Relaxed structures: Zr2TiSe3Te3

In Zr2TiSe3Te3, one Se atom in 12 (site 3 of 3) was replaced by P or As. All runs used one cell of 36 atoms, in which the atoms and the lattice relaxed.

Zr2TiSe3Te3 (P3m1), relaxed in HSE06+D3(BJ):
{"group": "P3m1", "cell": {"a": 3.724, "c": 18.526}, "sites": [["Se", "1b", "1/3", "2/3", 0.0839], ["Se", "1b", "1/3", "2/3", 0.4233], ["Se", "1c", "2/3", "1/3", 0.9132], ["Te", "1b", "1/3", "2/3", 0.7587], ["Te", "1c", "2/3", "1/3", 0.2381], ["Te", "1c", "2/3", "1/3", 0.5765], ["Ti", "1a", 0, 0, 0.6676], ["Zr", "1a", 0, 0, 0.34], ["Zr", "1a", 0, 0, 0.9987]]}

P substituting for Se (site 3 of 3) in Zr2TiSe3Te3 (P3m1), 1 in 12, relaxed in r2SCAN+D3(BJ):
{"group": "P3m1", "cell": {"a": 7.617, "c": 18.996}, "sites": [["P", "1a", 0, 0, 0.9209], ["Se", "1b", "1/3", "2/3", 0.0771], ["Se", "1b", "1/3", "2/3", 0.4186], ["Se", "3d", 0.3336, 0.1668, 0.4185], ["Se", "3d", 0.3362, 0.1681, 0.0793], ["Se", "3d", 0.5007, 0.0015, 0.9147], ["Te", "1a", 0, 0, 0.2396], ["Te", "1a", 0, 0, 0.5818], ["Te", "1b", "1/3", "2/3", 0.7588], ["Te", "3d", 0.0005, 0.5003, 0.2394], ["Te", "3d", 0.3314, 0.1657, 0.7598], ["Te", "3d", 0.5004, 0.0008, 0.5823], ["Ti", "1c", "2/3", "1/3", 0.6718], ["Ti", "3d", 0.1665, 0.333, 0.671], ["Zr", "1c", "2/3", "1/3", 0.3383], ["Zr", "1c", "2/3", "1/3", 0.9965], ["Zr", "3d", 0.162, 0.324, 0.9953], ["Zr", "3d", 0.1667, 0.3334, 0.3387]]}

P substituting for Se (site 3 of 3) in Zr2TiSe3Te3 (P3m1), 1 in 12, relaxed in rVV10:
{"group": "P3m1", "cell": {"a": 7.69, "c": 19.143}, "sites": [["P", "1a", 0, 0, 0.9212], ["Se", "1b", "1/3", "2/3", 0.0787], ["Se", "1b", "1/3", "2/3", 0.4196], ["Se", "3d", 0.3336, 0.1668, 0.4195], ["Se", "3d", 0.3364, 0.1682, 0.0809], ["Se", "3d", 0.5006, 0.0012, 0.9143], ["Te", "1a", 0, 0, 0.2385], ["Te", "1a", 0, 0, 0.5802], ["Te", "1b", "1/3", "2/3", 0.7593], ["Te", "3d", 0.0006, 0.5003, 0.2383], ["Te", "3d", 0.3315, 0.1657, 0.7602], ["Te", "3d", 0.5004, 0.0007, 0.5806], ["Ti", "1c", "2/3", "1/3", 0.6711], ["Ti", "3d", 0.1665, 0.3331, 0.6703], ["Zr", "1c", "2/3", "1/3", 0.3385], ["Zr", "1c", "2/3", "1/3", 0.9969], ["Zr", "3d", 0.1617, 0.3234, 0.9958], ["Zr", "3d", 0.1667, 0.3334, 0.3388]]}

P substituting for Se (site 3 of 3) in Zr2TiSe3Te3 (P3m1), 1 in 12, relaxed in HSE06+D3(BJ):
{"group": "P3m1", "cell": {"a": 7.447, "c": 18.261}, "sites": [["P", "1a", 0, 0, 0.916], ["Se", "1b", "1/3", "2/3", 0.0814], ["Se", "1b", "1/3", "2/3", 0.4237], ["Se", "3d", 0.3336, 0.1668, 0.4235], ["Se", "3d", 0.336, 0.168, 0.0837], ["Se", "3d", 0.5007, 0.0014, 0.9106], ["Te", "1a", 0, 0, 0.2358], ["Te", "1a", 0, 0, 0.5774], ["Te", "1b", "1/3", "2/3", 0.7617], ["Te", "3d", 0.0007, 0.5004, 0.2355], ["Te", "3d", 0.3305, 0.1652, 0.7631], ["Te", "3d", 0.5005, 0.001, 0.5781], ["Ti", "1c", "2/3", "1/3", 0.6714], ["Ti", "3d", 0.1664, 0.3327, 0.6703], ["Zr", "1c", "2/3", "1/3", 0.3384], ["Zr", "1c", "2/3", "1/3", 0.997], ["Zr", "3d", 0.1621, 0.3241, 0.9953], ["Zr", "3d", 0.1668, 0.3335, 0.3389]]}

As substituting for Se (site 3 of 3) in Zr2TiSe3Te3 (P3m1), 1 in 12, relaxed in r2SCAN+D3(BJ):
{"group": "P3m1", "cell": {"a": 7.622, "c": 19.032}, "sites": [["As", "1a", 0, 0, 0.9144], ["Se", "1b", "1/3", "2/3", 0.0778], ["Se", "1b", "1/3", "2/3", 0.4188], ["Se", "3d", 0.3336, 0.1668, 0.4186], ["Se", "3d", 0.335, 0.1675, 0.0792], ["Se", "3d", 0.5009, 0.0018, 0.9152], ["Te", "1a", 0, 0, 0.2403], ["Te", "1a", 0, 0, 0.5818], ["Te", "1b", "1/3", "2/3", 0.7584], ["Te", "3d", 0.0004, 0.5002, 0.2401], ["Te", "3d", 0.3312, 0.1656, 0.7592], ["Te", "3d", 0.5004, 0.0008, 0.5822], ["Ti", "1c", "2/3", "1/3", 0.6716], ["Ti", "3d", 0.1666, 0.3332, 0.6706], ["Zr", "1c", "2/3", "1/3", 0.3388], ["Zr", "1c", "2/3", "1/3", 0.9969], ["Zr", "3d", 0.1639, 0.3279, 0.9961], ["Zr", "3d", 0.1667, 0.3334, 0.3391]]}

As substituting for Se (site 3 of 3) in Zr2TiSe3Te3 (P3m1), 1 in 12, relaxed in rVV10:
{"group": "P3m1", "cell": {"a": 7.696, "c": 19.177}, "sites": [["As", "1a", 0, 0, 0.9139], ["Se", "1b", "1/3", "2/3", 0.0796], ["Se", "1b", "1/3", "2/3", 0.4198], ["Se", "3d", 0.3336, 0.1668, 0.4197], ["Se", "3d", 0.3351, 0.1676, 0.0808], ["Se", "3d", 0.5007, 0.0015, 0.9148], ["Te", "1a", 0, 0, 0.2392], ["Te", "1a", 0, 0, 0.5801], ["Te", "1b", "1/3", "2/3", 0.7589], ["Te", "3d", 0.0004, 0.5002, 0.239], ["Te", "3d", 0.3314, 0.1657, 0.7596], ["Te", "3d", 0.5004, 0.0008, 0.5805], ["Ti", "1c", "2/3", "1/3", 0.6707], ["Ti", "3d", 0.1667, 0.3333, 0.6699], ["Zr", "1c", "2/3", "1/3", 0.339], ["Zr", "1c", "2/3", "1/3", 0.9973], ["Zr", "3d", 0.1639, 0.3279, 0.9969], ["Zr", "3d", 0.1667, 0.3333, 0.3393]]}

As substituting for Se (site 3 of 3) in Zr2TiSe3Te3 (P3m1), 1 in 12, relaxed in HSE06+D3(BJ):
{"group": "P3m1", "cell": {"a": 7.452, "c": 18.27}, "sites": [["As", "1a", 0, 0, 0.9097], ["Se", "1b", "1/3", "2/3", 0.0824], ["Se", "1b", "1/3", "2/3", 0.4237], ["Se", "3d", 0.3337, 0.1668, 0.4235], ["Se", "3d", 0.3352, 0.1676, 0.0839], ["Se", "3d", 0.5007, 0.0015, 0.911], ["Te", "1a", 0, 0, 0.2361], ["Te", "1a", 0, 0, 0.5775], ["Te", "1b", "1/3", "2/3", 0.7617], ["Te", "3d", 0.0006, 0.5003, 0.2358], ["Te", "3d", 0.3306, 0.1653, 0.7628], ["Te", "3d", 0.5005, 0.0009, 0.578], ["Ti", "1c", "2/3", "1/3", 0.671], ["Ti", "3d", 0.1665, 0.333, 0.6701], ["Zr", "1c", "2/3", "1/3", 0.3387], ["Zr", "1c", "2/3", "1/3", 0.9974], ["Zr", "3d", 0.1639, 0.3277, 0.9963], ["Zr", "3d", 0.1667, 0.3334, 0.3391]]}
